Computed properties of MgCd3STe3 (R3m)

The starting structure is that of CdTe (F-43m), with 1/4 of the Te replaced by S and 1/4 of the Cd replaced by Mg in one ordered arrangement.

Method
r2SCAN: meta-GGA DFT (VASP), gave the structure
HSE06: hybrid DFT (VASP), at the r2SCAN geometry
PBEsol: plane-wave DFT (Quantum ESPRESSO), relaxed for itself
PBEsol+D3(BJ)+SOC: plane-wave DFT (VASP), at the r2SCAN geometry

Computing times, on virtual CPUs of a shared Intel Xeon server
Method | k-points | One run
r2SCAN (VASP) | 6×6×6 | not given
PBEsol (Quantum ESPRESSO) | 6×6×6 | 2.1 min on 6 CPUs
PBEsol+D3(BJ)+SOC (VASP) | 6×6×6 | not given
rMGGAC (VASP) | 6×6×6 | not given
mBJ (VASP) | 6×6×6 | not given
TPSSh (VASP) | 4×4×4 | not given
HSE06 (VASP) | 4×4×4 | not given
One run is the wall time to compute the 8-atom cell from scratch, at fixed geometry with those k-points, plus any analysis of its bands, orbitals and charges, which differs between methods.

The formation energy's elemental references include the S8 molecule.

Structure
The crystal is trigonal (R3m). Its primitive cell in extended XYZ format, in Å:
8
Lattice="4.5015 0 0 -2.2507 -3.8984 0 0 2.5989 -14.7029" pbc="T T T"
Mg 0 0 -0.067
S 2.251 -1.299 -6.462
Cd 2.251 -1.299 -3.917
Cd 0 -2.599 -7.098
Cd 0 0 -10.985
Te 0 0 -2.856
Te 2.251 1.299 -9.936
Te 0 0 -13.814

Mg has 4 Te at 2.77 to 2.79 Å.

Stability
At 0 K, PBEsol in the program VASP finds no imaginary vibration at the zone centre.

Properties
Property | r2SCAN | HSE06 | PBEsol | PBEsol+D3(BJ)+SOC
Band gap (eV) | 0.93 | 1.35 | 0.45 | 0.19
Formation energy (eV/atom) | −0.710 | n/a | −0.511 | n/a
Volume per atom (Å³) | 32.25 | n/a | 31.56 | n/a
Harmonic-mean electron mass (m_e) | 0.151 | n/a | 0.092 | n/a
Harmonic-mean hole mass (m_e) | 0.27 | n/a | 0.18 | n/a

In r2SCAN the gap is direct; the valence edge is mainly Te p.